Relaxed structures: Li5InO4

In Li5InO4, a fraction x of the Li atoms was replaced by Na. Every composition used one cell of 10 atoms with 5 of these sites, and the atoms and the lattice relaxed.

Li5InO4 (C2/m), relaxed in vdW-DF-cx (VASP):
{"group": "C2/m", "cell": {"a": 4.735, "b": 9.952, "c": 4.705, "beta": 100.56}, "sites": [["In", "2d", 0, 0.5, 0.5], ["Li", "2a", 0, 0, 0], ["Li", "4g", 0, 0.2718, 0], ["Li", "4h", 0, 0.2169, 0.5], ["O", "8j", 0.247, 0.3528, 0.7506]]}

Li5InO4 (C2/m), relaxed in HSE06 (our DFT code):
{"group": "C2/m", "cell": {"a": 4.676, "b": 9.9, "c": 4.644, "beta": 100.27}, "sites": [["In", "2d", 0, 0.5, 0.5], ["Li", "2a", 0, 0, 0], ["Li", "4g", 0, 0.2678, 0], ["Li", "4h", 0, 0.22, 0.5], ["O", "8j", 0.2464, 0.3532, 0.7493]]}

Li5InO4 (C2/m), relaxed in WC (SIESTA):
{"group": "C2/m", "cell": {"a": 4.756, "b": 9.937, "c": 4.723, "beta": 100.87}, "sites": [["In", "2d", 0, 0.5, 0.5], ["Li", "2a", 0, 0, 0], ["Li", "4g", 0, 0.2746, 0], ["Li", "4h", 0, 0.2151, 0.5], ["O", "8j", 0.2477, 0.3519, 0.751]]}

Na2Li3InO4 (C2), relaxed in PBEsol (our DFT code):
{"group": "C2", "cell": {"a": 5.039, "b": 10.215, "c": 4.905, "beta": 101.88}, "sites": [["In", "2b", 0, 0.4985, 0.5], ["Li", "2a", 0, 0.2796, 0], ["Li", "2a", 0, 0.7352, 0], ["Li", "2b", 0, 0.7796, 0.5], ["Na", "2a", 0, 0.0034, 0], ["Na", "2b", 0, 0.1938, 0.5], ["O", "4c", 0.2017, 0.6509, 0.7613], ["O", "4c", 0.2387, 0.3541, 0.7411]]}

Na2Li3InO4 (C2), relaxed in HSE06 (our DFT code):
{"group": "C2", "cell": {"a": 5.028, "b": 10.243, "c": 4.885, "beta": 101.68}, "sites": [["In", "2b", 0, 0.4986, 0.5], ["Li", "2a", 0, 0.2774, 0], ["Li", "2a", 0, 0.7364, 0], ["Li", "2b", 0, 0.7775, 0.5], ["Na", "2a", 0, 0.0032, 0], ["Na", "2b", 0, 0.1965, 0.5], ["O", "4c", 0.201, 0.6497, 0.7603], ["O", "4c", 0.2381, 0.3554, 0.7399]]}

Na3Li2InO4 (C2), unstable to distortion according to a learned potential, relaxed in PBEsol (our DFT code):
{"group": "C2", "cell": {"a": 5.354, "b": 10.368, "c": 5.273, "beta": 105.67}, "sites": [["In", "2b", 0, 0.4977, 0.5], ["Li", "2a", 0, 0.2873, 0], ["Li", "2b", 0, 0.7697, 0.5], ["Na", "2a", 0, 0.0044, 0], ["Na", "2a", 0, 0.7192, 0], ["Na", "2b", 0, 0.2022, 0.5], ["O", "4c", 0.2045, 0.3597, 0.7653], ["O", "4c", 0.2235, 0.65, 0.7265]]}

Na3Li2InO4 (C2), unstable to distortion according to a learned potential, relaxed in vdW-DF-cx (VASP):
{"group": "C2", "cell": {"a": 5.366, "b": 10.43, "c": 5.3, "beta": 105.25}, "sites": [["In", "2b", 0, 0.4981, 0.5], ["Li", "2a", 0, 0.2866, 0], ["Li", "2b", 0, 0.7739, 0.5], ["Na", "2a", 0, 0.0039, 0], ["Na", "2a", 0, 0.7183, 0], ["Na", "2b", 0, 0.2009, 0.5], ["O", "4c", 0.2088, 0.3592, 0.7602], ["O", "4c", 0.2233, 0.6499, 0.7277]]}

Na3Li2InO4 (C2), unstable to distortion according to a learned potential, relaxed in HSE06 (our DFT code):
{"group": "C2", "cell": {"a": 5.353, "b": 10.443, "c": 5.256, "beta": 105.54}, "sites": [["In", "2b", 0, 0.4972, 0.5], ["Li", "2a", 0, 0.288, 0], ["Li", "2b", 0, 0.7638, 0.5], ["Na", "2a", 0, 0.0048, 0], ["Na", "2a", 0, 0.7226, 0], ["Na", "2b", 0, 0.2051, 0.5], ["O", "4c", 0.2003, 0.3612, 0.7672], ["O", "4c", 0.2224, 0.648, 0.7242]]}

Na3Li2InO4 (C2), unstable to distortion according to a learned potential, relaxed in WC (SIESTA):
{"group": "C2", "cell": {"a": 5.365, "b": 10.422, "c": 5.298, "beta": 105.31}, "sites": [["In", "2b", 0, 0.4978, 0.5], ["Li", "2a", 0, 0.2883, 0], ["Li", "2b", 0, 0.7744, 0.5], ["Na", "2a", 0, 0.0039, 0], ["Na", "2a", 0, 0.7168, 0], ["Na", "2b", 0, 0.2013, 0.5], ["O", "4c", 0.2107, 0.3587, 0.7607], ["O", "4c", 0.2243, 0.6501, 0.7279]]}

Na4LiInO4 (C2), relaxed in PBEsol (our DFT code):
{"group": "C2", "cell": {"a": 5.419, "b": 10.535, "c": 5.266, "beta": 106.15}, "sites": [["In", "2b", 0, 0.5006, 0.5], ["Li", "2a", 0, 0.7197, 0], ["Na", "2a", 0, 0, 0], ["Na", "2a", 0, 0.2886, 0], ["Na", "2b", 0, 0.1944, 0.5], ["Na", "2b", 0, 0.7984, 0.5], ["O", "4c", 0.1965, 0.6412, 0.7703], ["O", "4c", 0.2348, 0.358, 0.7325]]}

Na4LiInO4 (C2), relaxed in HSE06 (our DFT code):
{"group": "C2", "cell": {"a": 5.403, "b": 10.598, "c": 5.237, "beta": 105.73}, "sites": [["In", "2b", 0, 0.5009, 0.5], ["Li", "2a", 0, 0.7194, 0], ["Na", "2a", 0, 0.2857, 0], ["Na", "2a", 0, 0.9996, 0], ["Na", "2b", 0, 0.198, 0.5], ["Na", "2b", 0, 0.7963, 0.5], ["O", "4c", 0.1954, 0.6401, 0.7692], ["O", "4c", 0.2336, 0.36, 0.7305]]}

Na5InO4 (C2/m), relaxed in PBEsol (our DFT code):
{"group": "C2/m", "cell": {"a": 5.518, "b": 10.704, "c": 5.478, "beta": 106.76}, "sites": [["In", "2d", 0, 0.5, 0.5], ["Na", "2a", 0, 0, 0], ["Na", "4g", 0, 0.2867, 0], ["Na", "4h", 0, 0.1999, 0.5], ["O", "8j", 0.2265, 0.3606, 0.7348]]}

Na5InO4 (C2/m), relaxed in vdW-DF-cx (VASP):
{"group": "C2/m", "cell": {"a": 5.558, "b": 10.778, "c": 5.519, "beta": 106.77}, "sites": [["In", "2d", 0, 0.5, 0.5], ["Na", "2a", 0, 0, 0], ["Na", "4g", 0, 0.2879, 0], ["Na", "4h", 0, 0.1989, 0.5], ["O", "8j", 0.2264, 0.3607, 0.7346]]}

Na5InO4 (C2/m), relaxed in HSE06 (our DFT code):
{"group": "C2/m", "cell": {"a": 5.5, "b": 10.768, "c": 5.454, "beta": 106.49}, "sites": [["In", "2d", 0, 0.5, 0.5], ["Na", "2a", 0, 0, 0], ["Na", "4g", 0, 0.2835, 0], ["Na", "4h", 0, 0.2025, 0.5], ["O", "8j", 0.2252, 0.362, 0.7337]]}

Na5InO4 (C2/m), relaxed in WC (SIESTA):
{"group": "C2/m", "cell": {"a": 5.556, "b": 10.761, "c": 5.518, "beta": 106.81}, "sites": [["In", "2d", 0, 0.5, 0.5], ["Na", "2a", 0, 0, 0], ["Na", "4g", 0, 0.2887, 0], ["Na", "4h", 0, 0.1999, 0.5], ["O", "8j", 0.2277, 0.3601, 0.7355]]}
